Monoclinic Cs2Ga2SeTe3 from first principles

This crystal was modelled from Na2Ga2SeTe3 (C2) by replacing Na by Cs.

We optimised the atoms and lattice with plane-wave r2SCAN in our DFT code, keeping the symmetry. For comparison we relaxed it with the hybrid HSE06 (VASP) and PBEsol (our DFT code).

Computing times, on virtual CPUs of a shared AMD EPYC server
Method | k-points | One run
r2SCAN (our DFT code) | 4×4×4 | 77 s on 1 CPU
PBEsol (our DFT code) | 4×4×4 | 61 s on 1 CPU
r2SCAN+D3(BJ)+SOC (our DFT code) | 4×4×4 | 1.9 min on 2 CPUs
HSE06 (VASP) | 3×3×3 | not given
PBE0+SOC (our DFT code) | 3×3×3 | 3 min on 12 CPUs
One run is the wall time to compute the 8-atom cell from scratch, at fixed geometry with those k-points, plus any analysis of its bands, orbitals and charges, which differs between methods. Semilocal runs correct the energies, forces and stresses of HSE06 (VASP) and PBE0+SOC (our DFT code) for a coarse k-mesh, and a single run's time leaves them out.

The cell's proportions changed by 27% as it relaxed. Spin-orbit coupling is left out of the properties listed below, though the crystal holds Te. The HSE06 k-mesh is coarse, which can put its gap about 0.05 eV off.

The crystal is monoclinic (C2). Its primitive cell in JSON:
{"lattice_angstrom": [[5.9518, -4.105, -0.9087], [5.9518, 4.105, -0.9087], [-4.0749, 0.0, 6.9072]], "species": ["Cs", "Cs", "Ga", "Ga", "Se", "Te", "Te", "Te"], "fractional": [[0.12, 0.1104, 0.8584], [0.8896, 0.88, 0.1416], [0.6447, 0.5939, 0.379], [0.4061, 0.3553, 0.621], [0.6563, 0.3437, 0.5], [0.3861, 0.6139, 0.0], [0.5207, 0.9745, 0.6391], [0.0255, 0.4793, 0.3609]]}

Ga has 1 Se at 2.43 and 3 Te at 2.64 to 2.66 Å.

Property | r2SCAN | HSE06 | PBEsol
Band gap (eV) | 1.77 | 2.17 | 1.39
Formation energy (eV/atom) | −0.905 | −0.865 | −0.726
Volume per atom (Å³) | 38.39 | 38.69 | 36.82
Mean static permittivity | 10.3 | n/a | 11.6
Bulk modulus (GPa) | n/a | n/a | 20
Harmonic-mean electron mass (m_e) | 0.498 | n/a | 0.342

In r2SCAN the gap is direct; the valence edge is mainly Te p. mBEEF in the program VASP has no result, as its relaxation didn't settle in 14 steps.

At 0 K, r2SCAN finds no imaginary vibration at the zone centre.